Relaxed structures: MnCu4Zn5

In MnCu4Zn5, every Zn atom was replaced by Al, Cd or Hg. Each began in the structure of MnCu4Zn5, and the atoms and the lattice relaxed within its symmetry.

MnCu4Zn5 (P4/mmm), spin-polarized, relaxed in LDA (GPAW):
{"group": "P4/mmm", "cell": {"a": 2.623, "c": 17.216}, "sites": [["Cu", "2g", 0, 0, 0.2006], ["Cu", "2g", 0, 0, 0.4001], ["Mn", "1a", 0, 0, 0], ["Zn", "1d", 0.5, 0.5, 0.5], ["Zn", "2h", 0.5, 0.5, 0.1008], ["Zn", "2h", 0.5, 0.5, 0.3001]]}

MnCu4Al5 (P4/mmm), spin-polarized, relaxed in LDA (GPAW):
{"group": "P4/mmm", "cell": {"a": 2.934, "c": 14.378}, "sites": [["Al", "1d", 0.5, 0.5, 0.5], ["Al", "2h", 0.5, 0.5, 0.092], ["Al", "2h", 0.5, 0.5, 0.2974], ["Cu", "2g", 0, 0, 0.1972], ["Cu", "2g", 0, 0, 0.4008], ["Mn", "1a", 0, 0, 0]]}

MnCu4Cd5 (P4/mmm), spin-polarized, relaxed in LDA (GPAW):
{"group": "P4/mmm", "cell": {"a": 3.016, "c": 16.342}, "sites": [["Cd", "1d", 0.5, 0.5, 0.5], ["Cd", "2h", 0.5, 0.5, 0.1064], ["Cd", "2h", 0.5, 0.5, 0.3031], ["Cu", "2g", 0, 0, 0.2046], ["Cu", "2g", 0, 0, 0.4017], ["Mn", "1a", 0, 0, 0]]}

MnCu4Hg5 (P4/mmm), spin-polarized, relaxed in LDA (GPAW):
{"group": "P4/mmm", "cell": {"a": 3.083, "c": 16.26}, "sites": [["Cu", "2g", 0, 0, 0.2036], ["Cu", "2g", 0, 0, 0.4014], ["Hg", "1d", 0.5, 0.5, 0.5], ["Hg", "2h", 0.5, 0.5, 0.1051], ["Hg", "2h", 0.5, 0.5, 0.3024], ["Mn", "1a", 0, 0, 0]]}

MnCu4Al5 (P4/mmm), held on the lattice of MnCu4Zn5, spin-polarized, relaxed in PBEsol (VASP) (doubtful):
{"group": "P4/mmm", "cell": {"a": 2.666, "c": 17.475}, "sites": [["Al", "1d", 0.5, 0.5, 0.5], ["Al", "2h", 0.5, 0.5, 0.0978], ["Al", "2h", 0.5, 0.5, 0.299], ["Cu", "2g", 0, 0, 0.1994], ["Cu", "2g", 0, 0, 0.3993], ["Mn", "1a", 0, 0, 0]]}

MnCu4Al5 (P4/mmm), held on the lattice of MnCu4Zn5, spin-polarized, relaxed in LDA (GPAW):
{"group": "P4/mmm", "cell": {"a": 2.623, "c": 17.216}, "sites": [["Al", "1d", 0.5, 0.5, 0.5], ["Al", "2h", 0.5, 0.5, 0.0974], ["Al", "2h", 0.5, 0.5, 0.2991], ["Cu", "2g", 0, 0, 0.1994], ["Cu", "2g", 0, 0, 0.3994], ["Mn", "1a", 0, 0, 0]]}
